Relaxed structures: AuCuInSn3

One point defect at a time was put into AuCuInSn3: In vacancy (next to 1 Au, 1 Cu and 6 Sn); Au vacancy (next to 1 Au, 1 In and 6 Sn). The perfect cell has 36 atoms. Its lattice was held, and the atoms relaxed.

A neutral In vacancy (next to 1 Au, 1 Cu and 6 Sn) in AuCuInSn3 (P3m1), 36-atom cell, relaxed in r2SCAN:
{"group": "P31m", "cell": {"a": 7.605, "c": 16.819}, "sites": [["Au", "1a", 0, 0, 0.1631], ["Au", "1a", 0, 0, 0.9928], ["Au", "2b", "1/3", "2/3", 0.1616], ["Au", "2b", "1/3", "2/3", 0.9908], ["Cu", "1a", 0, 0, 0.5101], ["Cu", "1a", 0, 0, 0.8358], ["Cu", "2b", "1/3", "2/3", 0.5033], ["Cu", "2b", "1/3", "2/3", 0.834], ["In", "1a", 0, 0, 0.672], ["In", "2b", "1/3", "2/3", 0.3367], ["In", "2b", "1/3", "2/3", 0.6711], ["Sn", "3c", 0, 0.3183, 0.4395], ["Sn", "3c", 0, 0.3327, 0.7768], ["Sn", "3c", 0, 0.3352, 0.0804], ["Sn", "3c", 0, 0.6594, 0.5599], ["Sn", "3c", 0, 0.6676, 0.906], ["Sn", "3c", 0, 0.6788, 0.2351]]}

A neutral In vacancy (next to 1 Au, 1 Cu and 6 Sn) in AuCuInSn3 (P3m1), 36-atom cell, relaxed in PBEsol:
{"group": "P31m", "cell": {"a": 7.565, "c": 16.665}, "sites": [["Au", "1a", 0, 0, 0.1622], ["Au", "1a", 0, 0, 0.9927], ["Au", "2b", "1/3", "2/3", 0.1628], ["Au", "2b", "1/3", "2/3", 0.9918], ["Cu", "1a", 0, 0, 0.5098], ["Cu", "1a", 0, 0, 0.8353], ["Cu", "2b", "1/3", "2/3", 0.5022], ["Cu", "2b", "1/3", "2/3", 0.8344], ["In", "1a", 0, 0, 0.6714], ["In", "2b", "1/3", "2/3", 0.337], ["In", "2b", "1/3", "2/3", 0.6706], ["Sn", "3c", 0, 0.3143, 0.4368], ["Sn", "3c", 0, 0.333, 0.7764], ["Sn", "3c", 0, 0.3357, 0.08], ["Sn", "3c", 0, 0.659, 0.56], ["Sn", "3c", 0, 0.6673, 0.9075], ["Sn", "3c", 0, 0.6815, 0.2371]]}

A neutral Au vacancy (next to 1 Au, 1 In and 6 Sn) in AuCuInSn3 (P3m1), 36-atom cell, relaxed in r2SCAN:
{"group": "P31m", "cell": {"a": 7.605, "c": 16.819}, "sites": [["Au", "1a", 0, 0, 0.995], ["Au", "2b", "1/3", "2/3", 0.1647], ["Au", "2b", "1/3", "2/3", 0.995], ["Cu", "1a", 0, 0, 0.5014], ["Cu", "1a", 0, 0, 0.8354], ["Cu", "2b", "1/3", "2/3", 0.5046], ["Cu", "2b", "1/3", "2/3", 0.8377], ["In", "1a", 0, 0, 0.3358], ["In", "1a", 0, 0, 0.6722], ["In", "2b", "1/3", "2/3", 0.3327], ["In", "2b", "1/3", "2/3", 0.6734], ["Sn", "3c", 0, 0.3139, 0.0832], ["Sn", "3c", 0, 0.3331, 0.7794], ["Sn", "3c", 0, 0.337, 0.4421], ["Sn", "3c", 0, 0.666, 0.5635], ["Sn", "3c", 0, 0.6667, 0.908], ["Sn", "3c", 0, 0.7055, 0.2185]]}

A neutral Au vacancy (next to 1 Au, 1 In and 6 Sn) in AuCuInSn3 (P3m1), 36-atom cell, relaxed in PBEsol:
{"group": "P31m", "cell": {"a": 7.565, "c": 16.665}, "sites": [["Au", "1a", 0, 0, 0.9963], ["Au", "2b", "1/3", "2/3", 0.1645], ["Au", "2b", "1/3", "2/3", 0.9948], ["Cu", "1a", 0, 0, 0.5028], ["Cu", "1a", 0, 0, 0.8363], ["Cu", "2b", "1/3", "2/3", 0.5041], ["Cu", "2b", "1/3", "2/3", 0.8375], ["In", "1a", 0, 0, 0.3374], ["In", "1a", 0, 0, 0.6726], ["In", "2b", "1/3", "2/3", 0.3326], ["In", "2b", "1/3", "2/3", 0.673], ["Sn", "3c", 0, 0.3182, 0.0812], ["Sn", "3c", 0, 0.333, 0.7789], ["Sn", "3c", 0, 0.3369, 0.4415], ["Sn", "3c", 0, 0.6658, 0.5645], ["Sn", "3c", 0, 0.667, 0.9094], ["Sn", "3c", 0, 0.7075, 0.2184]]}
